Relaxed structures: In3NP2

In In3NP2, every P atom was replaced by As or Sb. Each began in the structure of In3NP2, and the atoms and the lattice relaxed within its symmetry.

In3NP2 (P3m1), relaxed in MS1 (VASP):
{"group": "P3m1", "cell": {"a": 3.985, "c": 19.578}, "sites": [["In", "1a", 0, 0, 0.5146], ["In", "1a", 0, 0, 0.9729], ["In", "1b", "1/3", "2/3", 0.1537], ["In", "1b", "1/3", "2/3", 0.6943], ["In", "1c", "2/3", "1/3", 0.3344], ["In", "1c", "2/3", "1/3", 0.8336], ["N", "1b", "1/3", "2/3", 0.8057], ["N", "1c", "2/3", "1/3", 0.9445], ["P", "1a", 0, 0, 0.1041], ["P", "1a", 0, 0, 0.6439], ["P", "1b", "1/3", "2/3", 0.2841], ["P", "1c", "2/3", "1/3", 0.4643]]}

In3NP2 (P3m1), relaxed in r2SCAN+D3(BJ)+SOC (our DFT code):
{"group": "P3m1", "cell": {"a": 3.944, "c": 19.45}, "sites": [["In", "1a", 0, 0, 0.5148], ["In", "1a", 0, 0, 0.9725], ["In", "1b", "1/3", "2/3", 0.1535], ["In", "1b", "1/3", "2/3", 0.6953], ["In", "1c", "2/3", "1/3", 0.3342], ["In", "1c", "2/3", "1/3", 0.8341], ["N", "1b", "1/3", "2/3", 0.8065], ["N", "1c", "2/3", "1/3", 0.9447], ["P", "1a", 0, 0, 0.1033], ["P", "1a", 0, 0, 0.644], ["P", "1b", "1/3", "2/3", 0.2834], ["P", "1c", "2/3", "1/3", 0.4638]]}

In3NP2 (P3m1), relaxed in HSE06 (our DFT code):
{"group": "P3m1", "cell": {"a": 3.957, "c": 19.5}, "sites": [["In", "1a", 0, 0, 0.5146], ["In", "1a", 0, 0, 0.973], ["In", "1b", "1/3", "2/3", 0.1537], ["In", "1b", "1/3", "2/3", 0.695], ["In", "1c", "2/3", "1/3", 0.3341], ["In", "1c", "2/3", "1/3", 0.8342], ["N", "1b", "1/3", "2/3", 0.8059], ["N", "1c", "2/3", "1/3", 0.9444], ["P", "1a", 0, 0, 0.1035], ["P", "1a", 0, 0, 0.6442], ["P", "1b", "1/3", "2/3", 0.2836], ["P", "1c", "2/3", "1/3", 0.4639]]}

In3NAs2 (P3m1), relaxed in r2SCAN (our DFT code):
{"group": "P3m1", "cell": {"a": 4.054, "c": 20.078}, "sites": [["As", "1a", 0, 0, 0.0992], ["As", "1a", 0, 0, 0.6474], ["As", "1b", "1/3", "2/3", 0.2818], ["As", "1c", "2/3", "1/3", 0.4647], ["In", "1a", 0, 0, 0.5177], ["In", "1a", 0, 0, 0.9673], ["In", "1b", "1/3", "2/3", 0.151], ["In", "1b", "1/3", "2/3", 0.7012], ["In", "1c", "2/3", "1/3", 0.3344], ["In", "1c", "2/3", "1/3", 0.8347], ["N", "1b", "1/3", "2/3", 0.8088], ["N", "1c", "2/3", "1/3", 0.9417]]}

In3NAs2 (P3m1), relaxed in PBEsol (our DFT code):
{"group": "P3m1", "cell": {"a": 4.033, "c": 20.065}, "sites": [["As", "1a", 0, 0, 0.0987], ["As", "1a", 0, 0, 0.6473], ["As", "1b", "1/3", "2/3", 0.2815], ["As", "1c", "2/3", "1/3", 0.4645], ["In", "1a", 0, 0, 0.5181], ["In", "1a", 0, 0, 0.9668], ["In", "1b", "1/3", "2/3", 0.1512], ["In", "1b", "1/3", "2/3", 0.7019], ["In", "1c", "2/3", "1/3", 0.3346], ["In", "1c", "2/3", "1/3", 0.8346], ["N", "1b", "1/3", "2/3", 0.8091], ["N", "1c", "2/3", "1/3", 0.9417]]}

In3NAs2 (P3m1), relaxed in r2SCAN+D3(BJ)+SOC (our DFT code):
{"group": "P3m1", "cell": {"a": 4.033, "c": 19.999}, "sites": [["As", "1a", 0, 0, 0.0989], ["As", "1a", 0, 0, 0.6473], ["As", "1b", "1/3", "2/3", 0.2817], ["As", "1c", "2/3", "1/3", 0.4646], ["In", "1a", 0, 0, 0.5178], ["In", "1a", 0, 0, 0.9672], ["In", "1b", "1/3", "2/3", 0.1511], ["In", "1b", "1/3", "2/3", 0.7013], ["In", "1c", "2/3", "1/3", 0.3345], ["In", "1c", "2/3", "1/3", 0.8346], ["N", "1b", "1/3", "2/3", 0.8091], ["N", "1c", "2/3", "1/3", 0.9418]]}

In3NAs2 (P3m1), relaxed in HSE06 (our DFT code):
{"group": "P3m1", "cell": {"a": 4.051, "c": 20.057}, "sites": [["As", "1a", 0, 0, 0.0993], ["As", "1a", 0, 0, 0.6475], ["As", "1b", "1/3", "2/3", 0.2819], ["As", "1c", "2/3", "1/3", 0.4648], ["In", "1a", 0, 0, 0.5177], ["In", "1a", 0, 0, 0.9677], ["In", "1b", "1/3", "2/3", 0.1511], ["In", "1b", "1/3", "2/3", 0.7011], ["In", "1c", "2/3", "1/3", 0.3343], ["In", "1c", "2/3", "1/3", 0.8348], ["N", "1b", "1/3", "2/3", 0.8084], ["N", "1c", "2/3", "1/3", 0.9415]]}

In3NSb2 (P3m1), unstable to distortion according to a learned potential, relaxed in r2SCAN (our DFT code):
{"group": "P3m1", "cell": {"a": 4.272, "c": 21.297}, "sites": [["In", "1a", 0, 0, 0.5232], ["In", "1a", 0, 0, 0.9563], ["In", "1b", "1/3", "2/3", 0.147], ["In", "1b", "1/3", "2/3", 0.7132], ["In", "1c", "2/3", "1/3", 0.3351], ["In", "1c", "2/3", "1/3", 0.8359], ["N", "1b", "1/3", "2/3", 0.8134], ["N", "1c", "2/3", "1/3", 0.9359], ["Sb", "1a", 0, 0, 0.0911], ["Sb", "1a", 0, 0, 0.6537], ["Sb", "1b", "1/3", "2/3", 0.2788], ["Sb", "1c", "2/3", "1/3", 0.4665]]}

In3NSb2 (P3m1), unstable to distortion according to a learned potential, relaxed in PBEsol (our DFT code):
{"group": "P3m1", "cell": {"a": 4.227, "c": 21.346}, "sites": [["In", "1a", 0, 0, 0.5239], ["In", "1a", 0, 0, 0.955], ["In", "1b", "1/3", "2/3", 0.1476], ["In", "1b", "1/3", "2/3", 0.7142], ["In", "1c", "2/3", "1/3", 0.3359], ["In", "1c", "2/3", "1/3", 0.8358], ["N", "1b", "1/3", "2/3", 0.8137], ["N", "1c", "2/3", "1/3", 0.9359], ["Sb", "1a", 0, 0, 0.09], ["Sb", "1a", 0, 0, 0.6534], ["Sb", "1b", "1/3", "2/3", 0.2784], ["Sb", "1c", "2/3", "1/3", 0.4662]]}

In3NSb2 (P3m1), unstable to distortion according to a learned potential, relaxed in MS1 (VASP):
{"group": "P3m1", "cell": {"a": 4.263, "c": 21.35}, "sites": [["In", "1a", 0, 0, 0.5227], ["In", "1a", 0, 0, 0.9564], ["In", "1b", "1/3", "2/3", 0.1474], ["In", "1b", "1/3", "2/3", 0.7131], ["In", "1c", "2/3", "1/3", 0.335], ["In", "1c", "2/3", "1/3", 0.8359], ["N", "1b", "1/3", "2/3", 0.8134], ["N", "1c", "2/3", "1/3", 0.9366], ["Sb", "1a", 0, 0, 0.0914], ["Sb", "1a", 0, 0, 0.6531], ["Sb", "1b", "1/3", "2/3", 0.2788], ["Sb", "1c", "2/3", "1/3", 0.4662]]}

In3NSb2 (P3m1), unstable to distortion according to a learned potential, relaxed in r2SCAN+D3(BJ)+SOC (our DFT code):
{"group": "P3m1", "cell": {"a": 4.241, "c": 21.241}, "sites": [["In", "1a", 0, 0, 0.5236], ["In", "1a", 0, 0, 0.9558], ["In", "1b", "1/3", "2/3", 0.147], ["In", "1b", "1/3", "2/3", 0.7136], ["In", "1c", "2/3", "1/3", 0.3353], ["In", "1c", "2/3", "1/3", 0.8358], ["N", "1b", "1/3", "2/3", 0.8138], ["N", "1c", "2/3", "1/3", 0.9361], ["Sb", "1a", 0, 0, 0.0904], ["Sb", "1a", 0, 0, 0.6536], ["Sb", "1b", "1/3", "2/3", 0.2785], ["Sb", "1c", "2/3", "1/3", 0.4663]]}

In3NSb2 (P3m1), unstable to distortion according to a learned potential, relaxed in HSE06 (our DFT code):
{"group": "P3m1", "cell": {"a": 4.266, "c": 21.245}, "sites": [["In", "1a", 0, 0, 0.5229], ["In", "1a", 0, 0, 0.9575], ["In", "1b", "1/3", "2/3", 0.1469], ["In", "1b", "1/3", "2/3", 0.7127], ["In", "1c", "2/3", "1/3", 0.3348], ["In", "1c", "2/3", "1/3", 0.8361], ["N", "1b", "1/3", "2/3", 0.8128], ["N", "1c", "2/3", "1/3", 0.9359], ["Sb", "1a", 0, 0, 0.0917], ["Sb", "1a", 0, 0, 0.6534], ["Sb", "1b", "1/3", "2/3", 0.2789], ["Sb", "1c", "2/3", "1/3", 0.4663]]}

In3NAs2 (P3m1), held on the lattice of In3NP2, relaxed in r2SCAN (our DFT code):
{"group": "P3m1", "cell": {"a": 3.965, "c": 19.519}, "sites": [["As", "1a", 0, 0, 0.0977], ["As", "1a", 0, 0, 0.6478], ["As", "1b", "1/3", "2/3", 0.281], ["As", "1c", "2/3", "1/3", 0.4645], ["In", "1a", 0, 0, 0.5181], ["In", "1a", 0, 0, 0.9659], ["In", "1b", "1/3", "2/3", 0.1505], ["In", "1b", "1/3", "2/3", 0.702], ["In", "1c", "2/3", "1/3", 0.3344], ["In", "1c", "2/3", "1/3", 0.8341], ["N", "1b", "1/3", "2/3", 0.8112], ["N", "1c", "2/3", "1/3", 0.9429]]}

In3NAs2 (P3m1), held on the lattice of In3NP2, relaxed in PBEsol (our DFT code):
{"group": "P3m1", "cell": {"a": 3.943, "c": 19.474}, "sites": [["As", "1a", 0, 0, 0.097], ["As", "1a", 0, 0, 0.6478], ["As", "1b", "1/3", "2/3", 0.2806], ["As", "1c", "2/3", "1/3", 0.4643], ["In", "1a", 0, 0, 0.5186], ["In", "1a", 0, 0, 0.9652], ["In", "1b", "1/3", "2/3", 0.1504], ["In", "1b", "1/3", "2/3", 0.7027], ["In", "1c", "2/3", "1/3", 0.3345], ["In", "1c", "2/3", "1/3", 0.834], ["N", "1b", "1/3", "2/3", 0.8119], ["N", "1c", "2/3", "1/3", 0.943]]}

In3NAs2 (P3m1), held on the lattice of In3NP2, relaxed in r2SCAN+D3(BJ)+SOC (our DFT code):
{"group": "P3m1", "cell": {"a": 3.945, "c": 19.444}, "sites": [["As", "1a", 0, 0, 0.0974], ["As", "1a", 0, 0, 0.6477], ["As", "1b", "1/3", "2/3", 0.2808], ["As", "1c", "2/3", "1/3", 0.4644], ["In", "1a", 0, 0, 0.5182], ["In", "1a", 0, 0, 0.9657], ["In", "1b", "1/3", "2/3", 0.1505], ["In", "1b", "1/3", "2/3", 0.7021], ["In", "1c", "2/3", "1/3", 0.3344], ["In", "1c", "2/3", "1/3", 0.8341], ["N", "1b", "1/3", "2/3", 0.8116], ["N", "1c", "2/3", "1/3", 0.943]]}

In3NAs2 (P3m1), held on the lattice of In3NP2, relaxed in HSE06 (our DFT code):
{"group": "P3m1", "cell": {"a": 3.957, "c": 19.502}, "sites": [["As", "1a", 0, 0, 0.0979], ["As", "1a", 0, 0, 0.6478], ["As", "1b", "1/3", "2/3", 0.281], ["As", "1c", "2/3", "1/3", 0.4645], ["In", "1a", 0, 0, 0.518], ["In", "1a", 0, 0, 0.9664], ["In", "1b", "1/3", "2/3", 0.1506], ["In", "1b", "1/3", "2/3", 0.7018], ["In", "1c", "2/3", "1/3", 0.3344], ["In", "1c", "2/3", "1/3", 0.8343], ["N", "1b", "1/3", "2/3", 0.8107], ["N", "1c", "2/3", "1/3", 0.9427]]}
